Relaxed structures: V6GaSn

In V6GaSn, the spins of the V atoms were started parallel, alternating in sign from one plane of V to the next, or absent. The atoms, the lattice and the sizes of the moments relaxed in each state.

V6GaSn (Pm-3), spins ferromagnetic, relaxed in PBEsol (Quantum ESPRESSO):
{"group": "Pm-3", "cell": {"a": 4.814}, "sites": [["Ga", "1b", 0.5, 0.5, 0.5], ["Sn", "1a", 0, 0, 0], ["V", "6f", 0, 0.5, 0.263]]}

V6GaSn (started in Pm-3), spins alternating (111) planes, relaxed in PBEsol (Quantum ESPRESSO):
{"group": "R3", "cell": {"a": 6.751, "c": 8.486}, "sites": [["Ga", "3a", 0, 0, 0.5001], ["Sn", "3a", 0, 0, 0.9999], ["V", "9b", 0.0068, 0.76, 0.2558], ["V", "9b", 0.0931, 0.4196, 0.4109]]}

V6GaSn (Pm-3), no spin, relaxed in PBEsol (Quantum ESPRESSO):
{"group": "Pm-3", "cell": {"a": 4.814}, "sites": [["Ga", "1b", 0.5, 0.5, 0.5], ["Sn", "1a", 0, 0, 0], ["V", "6f", 0, 0.5, 0.2634]]}
